Relaxed structures: Li4Zn4As3P

One point defect at a time was put into Li4Zn4As3P: Zn vacancy; Li-on-Zn antisite. The perfect cell has 24 atoms. Its lattice was held, and the atoms relaxed.

A neutral Zn vacancy in Li4Zn4As3P (P-43m), 24-atom cell, relaxed in PBEsol (Quantum ESPRESSO):
{"group": "R3m", "cell": {"a": 8.239, "c": 20.18}, "sites": [["As", "9b", 0.1673, 0.3345, 0.3341], ["As", "9b", 0.1683, 0.3367, 0.8333], ["Li", "3a", 0, 0, 0.3769], ["Li", "3a", 0, 0, 0.8733], ["Li", "9b", 0.0015, 0.5008, 0.874], ["Li", "9b", 0.1784, 0.3568, 0.7107], ["P", "3a", 0, 0, 0.5009], ["P", "3a", 0, 0, 0.9929], ["Zn", "3a", 0, 0, 0.6238], ["Zn", "9b", 0, 0.5, 0.1276], ["Zn", "9b", 0.0106, 0.5053, 0.6234]]}

A neutral Li-on-Zn antisite in Li4Zn4As3P (P-43m), 24-atom cell, spin-polarized, relaxed in PBEsol (Quantum ESPRESSO):
{"group": "R3m", "cell": {"a": 8.239, "c": 20.18}, "sites": [["As", "9b", 0.0003, 0.5001, 0.0002], ["As", "9b", 0.0007, 0.5003, 0.5003], ["Li", "3a", 0, 0, 0.1224], ["Li", "3a", 0, 0, 0.3768], ["Li", "3a", 0, 0, 0.8755], ["Li", "9b", 0.1669, 0.3338, 0.2075], ["Li", "9b", 0.1708, 0.3417, 0.7087], ["P", "3a", 0, 0, 0.5003], ["P", "3a", 0, 0, 0.9976], ["Zn", "3a", 0, 0, 0.6231], ["Zn", "9b", 0.001, 0.5005, 0.127], ["Zn", "9b", 0.011, 0.5055, 0.6243]]}
